Relaxed structures from a DFT study of Ge on Ba's site in BaTiO3 (P4mm)

They can include metastable forms and reference structures, such as a clean host or a free molecule. Learned potentials proposed many of the starting structures, and made any amorphous part.

A periodic cell (Ba11GeO36Ti12, charge +2), relaxed in r2SCAN:
60
Lattice="-3.972 -7.944 -4.1134 3.972 -7.944 4.1134 -7.944 3.972 4.1134" pbc="T T T"
Ti -5.84 -6.037 -2.21
O -3.964 -9.945 -2.01
O -5.973 -7.908 -1.982
Ti -1.996 -6.121 -1.959
O -7.959 -5.971 -2.023
O -3.99 -5.866 -1.918
O -1.969 -7.956 -1.827
Ba -3.964 -7.912 -0.029
O -1.991 -5.931 0.049
Ba -7.887 -3.963 0.003
Ba -3.974 -3.957 -0.007
Ba -0.031 -3.924 -0.009
O -1.973 -13.868 0.094
O -5.935 -9.853 0.086
O -9.869 -5.847 0.124
O -2.061 -1.971 0.103
O -5.963 -1.928 0.131
O -1.998 -9.935 0.154
O -5.973 -5.967 0.179
Ti -5.804 -9.786 1.868
Ti -9.955 -5.968 1.947
Ti -1.9 -1.943 1.899
Ti -1.953 -9.979 1.969
Ti 1.912 -9.89 2.035
Ti -2.045 -5.974 1.976
Ti 1.865 -6.008 1.971
Ti -6.005 -5.891 1.99
O -8.065 -1.987 2.003
Ti -5.916 -1.975 1.971
O -5.837 -11.862 2.072
O -2.012 -11.861 2.127
O -3.975 -9.85 2.148
O 0.007 -9.916 2.101
O -9.859 -7.902 2.097
O -1.963 -7.863 2.104
O 1.818 -7.866 2.097
O -3.96 -5.949 2.098
O -0.026 -5.863 2.113
O -5.964 -3.932 2.106
O -2.023 -3.907 2.095
O -4.053 -1.898 2.116
O -6.094 0.088 2.141
O -6.01 -7.973 2.19
O -7.905 -5.929 2.156
Ba -3.968 -3.927 4.005
Ba -7.939 -7.98 4.116
Ba -3.963 -7.918 4.114
Ba 0.017 -7.927 4.1
Ba -7.936 -3.985 4.116
Ba 0.02 -3.974 4.064
Ba -3.988 0.027 4.099
O -6.35 -10.474 4.204
O -5.989 -1.945 4.226
O -5.852 -5.888 4.299
O -2.057 -5.941 4.266
Ti -1.841 -6.006 6.099
O -5.87 -7.823 6.183
O -3.952 -2.292 6.282
O -3.936 -5.333 6.66
Ge -3.335 -3.717 7.273

A periodic cell (Ba11GeO36Ti12), relaxed in r2SCAN:
60
Lattice="-3.972 -7.944 -4.1134 3.972 -7.944 4.1134 -7.944 3.972 4.1134" pbc="T T T"
Ti -1.971 -9.969 -1.967
O -1.986 -7.897 -2.017
Ti -5.866 -5.933 -1.978
O -3.985 -5.899 -2.012
O -2.008 -9.921 -0.082
O -5.974 -5.96 -0.09
Ba -3.982 -11.89 -0.009
Ba -0.016 -11.932 0.027
Ba -7.967 -7.92 0.015
Ba -3.969 -7.924 -0.025
Ba -0.021 -7.926 0.021
Ba -7.945 -3.987 0.007
Ba -3.993 -3.971 0.023
O -2.036 -1.99 0.013
O -5.986 -9.923 0.12
O -2.008 -5.93 0.099
Ti -9.942 -2.083 1.896
Ti -1.919 -1.881 1.916
O -2.012 -11.931 2.025
O -7.985 -9.865 2.041
Ti -5.983 -9.861 1.981
O 1.911 -7.895 2.012
O -7.993 -5.95 2.025
Ti -1.947 -5.886 1.952
O -5.995 -3.981 2.034
O 1.942 -3.926 2.021
O -7.976 -1.966 2.047
O -4.031 -1.975 2.04
O -6 0.028 2.05
Ti 1.93 -9.951 2.122
O -4.006 -9.947 2.064
O -0.001 -9.914 2.055
O -2.026 -7.966 2.063
O -5.988 -7.932 2.077
O -4.044 -5.958 2.074
O -0.054 -5.94 2.079
O -2.038 -3.973 2.084
O -0.08 -1.999 2.099
O -2.059 -0.011 2.091
O -6.102 -11.898 2.208
Ti -2.025 -9.884 2.163
Ti 2.046 -6.034 2.245
Ti -5.93 -5.934 2.177
Ti -5.946 -2.006 2.175
O -2.005 -9.928 4.018
O -5.976 -1.981 4.01
Ba -3.983 -7.934 4.123
Ba 0.024 -7.934 4.107
O -5.969 -5.936 4.085
O 1.935 -5.923 4.066
Ba -3.977 -3.94 4.123
Ba -7.934 -0.011 4.115
O -6.125 2.136 4.097
O -5.951 -9.88 4.176
O -2.027 -5.93 4.195
Ti -1.897 -6.031 6.046
O -5.947 -7.843 6.18
O -0.05 -5.94 6.168
O -4.005 -5.805 6.307
Ge -3.481 -4.446 7.732

A periodic cell (Ba11GeO36Ti12, charge +1, net moment 1 μB), relaxed in HSE06:
60
Lattice="-3.972 -7.944 -4.1134 3.972 -7.944 4.1134 -7.944 3.972 4.1134" pbc="T T T"
Ti -5.868 -6.023 -2.214
O -1.947 -11.953 -1.99
O -3.955 -9.962 -1.977
O -5.981 -7.926 -1.976
O -1.947 -7.943 -1.983
O -7.98 -5.918 -1.987
O -3.953 -5.917 -1.985
O -1.939 -3.924 -2.002
Ba -3.977 -7.941 -0.062
Ba -7.967 -3.982 -0.036
Ba -3.991 -3.978 -0.023
O -1.986 -5.969 0.138
O -5.963 -1.973 0.142
O -2.028 -2.025 0.132
O -2.03 -13.852 0.155
O -5.969 -9.94 0.195
O -1.993 -9.927 0.157
O -9.891 -6.006 0.151
O -5.966 -5.972 0.153
Ti -1.994 -9.96 1.939
Ti -2.055 -5.978 1.925
Ti -10.024 -5.889 1.897
Ti -6.043 -5.938 1.936
Ti -9.962 -2.062 1.897
Ti -5.996 -2.009 1.928
Ti -1.981 -1.956 1.879
Ti -5.892 -9.853 1.974
O -1.965 -11.876 2.131
O -3.999 -9.967 2.125
O 0.036 -9.883 2.105
O -5.994 -7.977 2.134
O -1.992 -7.947 2.127
O -7.91 -5.956 2.129
O -3.952 -5.976 2.107
O 0.048 -6.007 2.113
O -5.951 -3.969 2.101
O -1.964 -3.984 2.107
O -7.917 -1.989 2.126
O -3.965 -1.966 2.108
O -5.997 0.034 2.124
O -6.156 -11.917 2.274
O -7.933 -10.132 2.27
Ba -3.956 -3.959 3.932
Ba -7.968 -7.976 4.075
Ba 0.036 -7.951 4.076
Ba -3.954 -7.927 4.085
Ba -7.955 -3.97 4.078
Ba -0.02 -3.97 4.074
Ba -7.974 0.026 4.077
Ba -3.971 -0.017 4.074
O -5.904 -9.884 4.264
O -5.933 -5.936 4.271
O -1.992 -5.939 4.289
O -5.934 -2.002 4.275
Ti -6.03 -6.044 6.066
Ti -1.893 -6.034 6.08
Ti -6.046 -1.902 6.07
O -3.972 -5.754 6.373
O -5.751 -3.967 6.377
Ge -3.98 -3.977 7.099

A periodic cell (Ba11GeO36Ti12, charge +1, net moment 1 μB), relaxed in DD-RSH-CAM:
60
Lattice="-3.972 -7.944 -4.1134 3.972 -7.944 4.1134 -7.944 3.972 4.1134" pbc="T T T"
Ti -5.868 -6.023 -2.213
O -1.945 -11.957 -1.991
O -3.952 -9.965 -1.981
O -5.985 -7.924 -1.982
O -1.946 -7.944 -1.988
O -7.986 -5.921 -1.99
O -3.955 -5.916 -1.987
O -1.94 -3.921 -2.002
Ba -3.98 -7.94 -0.07
Ba -7.965 -3.989 -0.046
Ba -3.994 -3.983 -0.031
O -1.987 -5.971 0.147
O -2.03 -2.025 0.138
O -2.03 -13.852 0.166
O -5.967 -9.939 0.216
O -1.995 -9.925 0.171
O -9.891 -6.01 0.159
O -5.964 -5.974 0.169
O -5.964 -1.973 0.154
Ti -1.994 -9.959 1.942
Ti -2.051 -5.98 1.924
Ti -10.025 -5.889 1.894
Ti -6.041 -5.939 1.94
Ti -9.967 -2.066 1.897
Ti -5.999 -2.01 1.93
Ti -1.977 -1.952 1.876
Ti -5.889 -9.851 1.986
O -1.963 -11.872 2.129
O -3.998 -9.965 2.126
O 0.037 -9.881 2.107
O -5.995 -7.978 2.134
O -1.994 -7.944 2.126
O -7.903 -5.954 2.127
O -3.943 -5.974 2.107
O 0.053 -6.008 2.113
O -5.951 -3.968 2.098
O -1.965 -3.983 2.104
O -7.917 -1.992 2.12
O -3.961 -1.967 2.103
O -6 0.034 2.119
O -7.931 -10.135 2.265
Ba -3.958 -3.956 3.922
Ba -7.969 -7.972 4.075
Ba -3.96 -7.93 4.079
Ba 0.03 -7.947 4.072
Ba -7.959 -3.968 4.073
Ba -0.014 -3.971 4.068
Ba -7.974 0.021 4.075
Ba -3.972 -0.011 4.066
O -5.903 -9.885 4.274
O -5.935 -5.935 4.284
O -1.993 -5.939 4.303
O -5.934 -2.001 4.287
Ti -6.033 -6.045 6.07
Ti -1.893 -6.035 6.086
Ti -6.046 -1.902 6.073
O -3.974 -5.751 6.367
O -5.746 -3.966 6.372
O -2.187 -3.974 6.379
Ge -3.977 -3.977 7.067

A periodic cell (Ba11GeO36Ti12, charge +2), relaxed in HSE06:
60
Lattice="-3.972 -7.944 -4.1134 3.972 -7.944 4.1134 -7.944 3.972 4.1134" pbc="T T T"
Ti -5.862 -6.018 -2.214
O -1.951 -11.948 -1.986
O -3.957 -9.957 -2
O -5.978 -7.932 -2.001
O -1.949 -7.945 -2.01
O -7.974 -5.925 -1.985
O -3.956 -5.924 -2.011
O -1.942 -3.932 -2
Ba -3.977 -7.942 -0.077
Ba -0.026 -11.926 -0.018
Ba -7.947 -3.986 -0.022
Ba -3.998 -3.993 -0.035
Ba -0.029 -3.971 -0.021
O -2.037 -13.853 0.141
O -9.888 -6.015 0.139
O -5.967 -5.982 0.145
O -1.988 -5.98 0.115
O -5.969 -1.969 0.133
O -2.027 -2.021 0.104
O -5.991 -9.958 0.244
O -1.998 -9.919 0.153
Ti -1.993 -9.955 1.944
Ti -2.054 -5.986 1.908
Ti -10.019 -5.888 1.897
Ti -6.042 -5.936 1.934
Ti -9.959 -2.07 1.899
Ti -6 -2.012 1.923
Ti -1.97 -1.945 1.862
Ti 1.88 -10.049 1.986
Ti -5.849 -9.811 2.027
Ti 1.865 -5.842 1.996
O -1.966 -11.874 2.12
O -3.994 -9.961 2.131
O 0.027 -9.882 2.106
O -5.994 -7.967 2.142
O -1.992 -7.943 2.123
O -7.905 -5.958 2.124
O -3.95 -5.978 2.09
O 0.035 -6.006 2.115
O -5.952 -3.97 2.079
O -1.963 -3.987 2.084
O -7.915 -1.991 2.12
O -3.964 -1.965 2.085
O -5.996 0.023 2.129
O -7.935 -10.139 2.349
O 2.199 -7.939 2.339
O -6.165 -11.918 2.353
Ba -3.953 -3.955 3.832
Ba -3.952 -7.91 4.097
Ba 0.009 -7.947 4.091
Ba -7.952 -3.973 4.072
Ba -0.029 -3.957 4.083
Ba -3.964 -0.03 4.083
O -5.896 -9.878 4.254
O -5.912 -5.91 4.304
O -2.015 -5.916 4.335
O -5.916 -2.026 4.313
Ti -1.857 -6.069 6.128
O -3.976 -5.747 6.449
Ge -3.972 -3.973 6.817

A periodic cell (Ba11GeO36Ti12, charge +1, atomic moments summing to 0.7 μB), relaxed in HSE06:
60
Lattice="-3.972 -7.944 -4.1134 3.972 -7.944 4.1134 -7.944 3.972 4.1134" pbc="T T T"
Ti -5.873 -6.019 -2.21
O -1.949 -11.953 -1.992
O -3.955 -9.965 -1.978
O -5.986 -7.927 -1.978
O -1.944 -7.945 -1.985
O -7.979 -5.922 -1.995
O -3.956 -5.914 -1.986
O -1.942 -3.927 -2.004
Ba -3.977 -7.938 -0.064
Ba -7.967 -3.986 -0.035
Ba -3.991 -3.983 -0.018
O -2.025 -13.857 0.142
O -9.891 -6.005 0.137
O -1.988 -5.97 0.134
O -5.965 -1.974 0.138
O -2.026 -2.022 0.12
O -5.972 -9.941 0.2
O -1.992 -9.926 0.154
O -5.968 -5.972 0.153
Ti -1.993 -9.956 1.947
Ti -2.053 -5.977 1.929
Ti -10.019 -5.892 1.898
Ti -6.036 -5.941 1.945
Ti -9.966 -2.062 1.902
Ti -5.995 -2.009 1.935
Ti -1.976 -1.953 1.884
Ti -5.89 -9.853 1.988
Ti 1.899 -5.875 1.967
O -1.964 -11.878 2.125
O -3.995 -9.965 2.122
O 0.035 -9.886 2.106
O -5.994 -7.975 2.132
O -1.993 -7.948 2.126
O -7.91 -5.955 2.123
O -3.954 -5.976 2.104
O 0.043 -6.004 2.111
O -5.953 -3.97 2.095
O -1.967 -3.984 2.104
O -7.92 -1.99 2.116
O -3.967 -1.966 2.098
O -5.996 0.032 2.116
O -6.143 -11.916 2.268
O -7.932 -10.123 2.269
O 2.189 -7.938 2.266
Ba -3.963 -3.959 3.941
Ba -7.966 -7.973 4.081
Ba -3.959 -7.928 4.086
Ba 0.03 -7.946 4.081
Ba -7.954 -3.967 4.08
Ba -0.013 -3.972 4.079
Ba -7.97 0.021 4.082
Ba -3.975 -0.013 4.077
O -5.903 -9.886 4.254
O -5.933 -5.934 4.274
O -1.997 -5.937 4.289
O -5.935 -2.004 4.276
Ti -6.028 -6.043 6.076
Ti -1.894 -6.032 6.09
O -3.97 -5.762 6.372
Ge -3.973 -3.976 7.106

A periodic cell (Ba11GeO36Ti12), relaxed in HSE06:
60
Lattice="-3.972 -7.944 -4.1134 3.972 -7.944 4.1134 -7.944 3.972 4.1134" pbc="T T T"
Ti -5.9 -6.034 -2.233
O -1.965 -11.931 -2.036
O -3.916 -9.933 -1.985
O -5.955 -7.892 -1.984
O -7.951 -5.941 -2.035
O -3.944 -5.909 -2.01
Ba -7.97 -3.98 -0.076
Ba -3.988 -7.955 -0.05
Ba -3.985 -3.973 -0.026
O -2 -13.868 0.101
O -5.944 -9.912 0.074
O -1.961 -9.919 0.113
O -9.902 -5.964 0.098
O -1.976 -5.957 0.12
O -5.942 -5.931 0.104
O -5.949 -1.971 0.105
O -1.845 -1.857 0.081
Ti -6.048 -10.001 1.945
Ti -2.057 -9.985 1.921
Ti -6.027 -6.001 1.914
Ti -2.039 -6.009 1.921
Ti -10.021 -5.896 1.88
Ti -10.018 -2.077 1.85
Ti -6.037 -2.022 1.917
O -5.917 -11.868 2.045
O -7.894 -9.887 2.031
O -3.892 -1.955 2.049
Ti -2.008 -1.996 1.989
O -1.962 -11.881 2.093
O -3.923 -9.902 2.084
O 0.054 -9.902 2.1
O -5.928 -7.893 2.083
O -1.958 -7.904 2.098
O 0.057 -5.975 2.091
O -7.905 -5.938 2.082
O -3.922 -5.926 2.087
O -9.877 -3.952 2.108
O -5.929 -3.918 2.092
O -1.944 -3.907 2.06
O -7.912 -1.977 2.071
O -9.899 0.028 2.081
O -5.971 0.044 2.098
O 2.133 -7.943 2.222
Ba -7.967 -7.976 4.029
Ba -3.971 -7.945 4.048
Ba 0.002 -7.949 4.068
Ba -7.955 -3.976 4.063
Ba -3.98 -3.973 4.05
Ba -0.009 -3.968 4.061
Ba -7.96 -0.006 4.059
Ba -3.981 -0.001 4.055
O -5.93 -9.9 4.191
O -5.94 -5.939 4.207
O -2.002 -5.946 4.246
O -5.955 -2.007 4.232
Ti -6.055 -6.061 6.01
Ti -1.922 -5.981 6.061
Ti -6 -1.919 6.051
O -3.97 -5.821 6.337
Ge -4.412 -4.407 7.651

A periodic cell (Ba11GeO36Ti12, charge +2), relaxed in DD-RSH-CAM:
60
Lattice="-3.972 -7.944 -4.1134 3.972 -7.944 4.1134 -7.944 3.972 4.1134" pbc="T T T"
Ti -5.859 -6.02 -2.228
O -1.955 -11.949 -2.005
O -3.958 -9.961 -2.009
O -5.978 -7.93 -2.01
O -1.944 -7.945 -1.996
O -7.972 -5.933 -1.997
O -3.955 -5.915 -2.007
Ba -3.978 -7.941 -0.078
Ba -0.031 -11.923 -0.024
Ba -7.942 -3.989 -0.02
Ba -4.006 -3.994 -0.034
Ba -0.034 -3.969 -0.024
O -2.034 -13.844 0.134
O -9.884 -6.009 0.134
O -2.001 -5.979 0.118
O -2.038 -2.032 0.096
O -2.005 -9.927 0.162
O -5.969 -5.984 0.162
O -5.96 -1.962 0.155
O -5.967 -9.934 0.27
Ti -1.97 -1.943 1.844
Ti -1.994 -9.956 1.944
Ti -2.061 -5.993 1.903
Ti -10.024 -5.885 1.886
Ti -6.045 -5.936 1.941
Ti -9.961 -2.075 1.892
Ti -6.003 -2.01 1.934
Ti 1.88 -10.048 1.983
Ti -5.843 -9.804 2.045
Ti 1.863 -5.843 1.989
O -1.971 -11.875 2.125
O 0.025 -9.895 2.097
O -1.993 -7.944 2.121
O -3.951 -5.974 2.085
O 0.035 -5.996 2.121
O -7.91 -5.949 2.132
O -5.951 -3.969 2.08
O -1.96 -3.981 2.093
O -7.922 -1.998 2.115
O -3.949 -1.958 2.099
O -9.893 0.038 2.092
O -3.986 -9.95 2.155
O -5.984 -7.96 2.176
O -5.989 0.024 2.152
O -6.182 -11.924 2.332
O -7.941 -10.158 2.338
O 2.213 -7.939 2.326
Ba -3.945 -3.948 3.816
Ba -3.944 -7.91 4.103
Ba 0.016 -7.947 4.089
Ba -7.954 -3.973 4.076
Ba -0.036 -3.957 4.081
Ba -3.952 -0.033 4.086
O -5.907 -9.896 4.247
O -5.903 -5.904 4.31
O -2.024 -5.935 4.343
O -5.92 -2.029 4.311
Ti -1.855 -6.069 6.131
O -3.978 -5.739 6.455
Ge -3.974 -3.978 6.781

A periodic cell (Ba11GeO36Ti12, charge +1, atomic moments summing to 0.7 μB), relaxed in DD-RSH-CAM:
60
Lattice="-3.972 -7.944 -4.1134 3.972 -7.944 4.1134 -7.944 3.972 4.1134" pbc="T T T"
Ti -5.871 -6.021 -2.22
O -1.954 -11.956 -2.014
O -3.957 -9.969 -1.996
O -5.981 -7.926 -1.998
O -1.947 -7.946 -1.988
O -7.98 -5.929 -2.007
O -3.956 -5.915 -1.988
Ba -3.978 -7.944 -0.06
Ba -7.96 -3.988 -0.037
Ba -3.991 -3.98 -0.024
Ba -0.039 -3.956 -0.037
O -2.025 -13.841 0.142
O -9.891 -6.007 0.139
O -1.997 -5.975 0.138
O -2.026 -2.03 0.122
O -5.956 -9.918 0.214
O -1.999 -9.932 0.158
O -5.97 -5.976 0.162
O -5.964 -1.972 0.152
Ti -1.997 -9.958 1.942
Ti -2.058 -5.982 1.927
Ti -10.023 -5.891 1.893
Ti -6.039 -5.938 1.946
Ti -9.967 -2.069 1.896
Ti -5.998 -2.01 1.939
Ti -1.976 -1.952 1.874
Ti -5.887 -9.848 1.997
O -1.967 -11.876 2.131
O -3.993 -9.96 2.134
O 0.035 -9.891 2.094
O -1.995 -7.95 2.122
O -3.954 -5.974 2.095
O 0.05 -6.002 2.115
O -7.911 -5.949 2.13
O -5.951 -3.969 2.095
O -1.965 -3.982 2.111
O -7.925 -2.001 2.115
O -3.958 -1.962 2.11
O -9.889 0.046 2.089
O -6 0.034 2.139
O -5.989 -7.971 2.16
O -6.157 -11.914 2.265
O -7.929 -10.137 2.259
Ba -3.948 -3.952 3.94
Ba -7.972 -7.964 4.076
Ba 0.03 -7.951 4.082
Ba -3.952 -7.927 4.094
Ba -7.963 -3.974 4.08
Ba -0.023 -3.966 4.08
Ba -3.962 -0.022 4.077
O -5.915 -9.898 4.253
O -5.914 -5.915 4.284
O -2.005 -5.946 4.297
O -5.936 -2.014 4.278
Ti -6.027 -6.042 6.08
Ti -1.896 -6.033 6.095
Ti -6.043 -1.906 6.08
O -3.967 -5.741 6.379
O -5.74 -3.964 6.392
Ge -3.971 -3.971 7.08

A periodic cell (Ba11GeO36Ti12), relaxed in DD-RSH-CAM:
60
Lattice="-3.972 -7.944 -4.1134 3.972 -7.944 4.1134 -7.944 3.972 4.1134" pbc="T T T"
Ti -5.9 -6.03 -2.229
O -3.911 -9.942 -1.993
O -5.961 -7.891 -1.984
O -7.951 -5.944 -2.04
O -3.943 -5.903 -2.013
Ba -3.988 -7.953 -0.051
Ba -7.969 -3.985 -0.076
Ba -3.99 -3.978 -0.03
O -2.01 -13.865 0.11
O -5.936 -9.912 0.071
O -1.974 -9.922 0.132
O -9.9 -5.974 0.1
O -1.984 -5.953 0.128
O -5.942 -5.934 0.117
O -5.942 -1.966 0.119
O -1.838 -1.843 0.083
Ti -10.02 -2.077 1.838
Ti -6.043 -10.005 1.936
Ti -2.057 -9.983 1.93
Ti -6.02 -6.001 1.918
Ti -2.037 -6.004 1.92
Ti -10.017 -5.893 1.873
Ti -6.035 -2.021 1.921
O -5.918 -11.871 2.028
O -7.891 -9.887 2.014
Ti -1.997 -1.984 1.988
O -1.963 -11.876 2.104
O -3.923 -9.906 2.1
O 0.052 -9.911 2.088
O -9.91 -7.955 2.074
O -5.922 -7.893 2.082
O -1.965 -7.9 2.099
O 0.067 -5.97 2.092
O -7.9 -5.934 2.092
O -3.92 -5.925 2.086
O -9.875 -3.951 2.112
O -5.929 -3.919 2.087
O -1.943 -3.9 2.065
O -7.911 -1.977 2.063
O -3.883 -1.951 2.054
O -9.908 0.022 2.071
O -5.967 0.049 2.104
O 2.138 -7.956 2.226
Ba -7.974 -7.98 4.017
Ba -3.973 -7.95 4.042
Ba -3.977 -3.971 4.045
Ba -0.003 -7.945 4.069
Ba -7.965 -3.97 4.055
Ba -0.007 -3.97 4.06
Ba -7.962 -0.01 4.059
Ba -3.974 0.003 4.056
O -5.933 -9.897 4.189
O -5.948 -5.95 4.212
O -5.949 -2.005 4.242
O -2.007 -5.948 4.256
Ti -6.06 -6.072 6.002
Ti -1.917 -5.976 6.064
Ti -5.991 -1.912 6.054
O -3.983 -5.821 6.336
Ge -4.424 -4.426 7.637
